Relaxed structures: WP2

Films of WP2 with (010) faces were cut to different thicknesses. Each has the bulk's composition, and bare surfaces. The in-plane lattice was held at the bulk's, and all atoms relaxed.

The (010) surface of WP2 (Cmc21), 5.6 Å film, relaxed in PBEsol (VASP):
6
Lattice="4.9557 0 0 0 3.1511 0 0 0 17.5212" pbc="T T F"
P 3.61 1.576 6.47
P 1.853 1.576 7.826
W 4.86 0 7.886
W 2.383 0 9.636
P 4.33 1.576 9.695
P 1.132 1.576 11.051

The (010) surface of WP2 (Cmc21), 11.1 Å film, relaxed in PBEsol (VASP):
12
Lattice="4.9557 0 0 0 3.1511 0 0 0 23.0906" pbc="T T F"
P 3.572 1.576 6.467
W 4.901 0 7.82
P 1.887 1.576 7.92
P 4.364 1.576 9.584
W 2.457 0 9.773
P 0.987 1.576 11.035
P 3.465 0 12.055
W 4.935 1.576 13.318
P 1.886 0 13.506
P 4.365 0 15.171
W 2.423 1.576 15.271
P 1.094 0 16.623

The (010) surface of WP2 (Cmc21), 16.7 Å film, relaxed in PBEsol (VASP):
18
Lattice="4.9557 0 0 0 3.1511 0 0 0 28.6601" pbc="T T F"
P 3.581 1.576 6.463
W 4.909 0 7.819
P 1.895 1.576 7.916
P 4.373 1.576 9.588
W 2.467 0 9.773
P 1.006 1.576 11.031
P 3.445 0 12.067
W 4.937 1.576 13.29
P 1.88 0 13.555
P 4.358 0 15.105
W 2.459 1.576 15.37
P 0.967 0 16.593
P 3.483 1.576 17.629
W 4.944 0 18.887
P 1.895 1.576 19.072
P 4.372 1.576 20.744
W 2.431 0 20.841
P 1.103 1.576 22.197

The (010) surface of WP2 (Cmc21), 22.3 Å film, relaxed in PBEsol (VASP):
24
Lattice="4.9557 0 0 0 3.1511 0 0 0 34.2295" pbc="T T F"
P 3.585 1.576 6.466
W 4.913 0 7.819
P 1.899 1.576 7.917
P 4.377 1.576 9.588
W 2.471 0 9.773
P 1.009 1.576 11.032
P 3.45 0 12.066
W 4.941 1.576 13.291
P 1.884 0 13.553
P 4.363 0 15.11
W 2.463 1.576 15.368
P 0.98 0 16.589
P 3.458 1.576 17.64
W 4.941 0 18.861
P 1.885 1.576 19.12
P 4.361 1.576 20.677
W 2.463 0 20.939
P 0.972 1.576 22.164
P 3.487 0 23.198
W 4.948 1.576 24.457
P 1.899 0 24.641
P 4.377 0 26.312
W 2.436 1.576 26.41
P 1.107 0 27.763
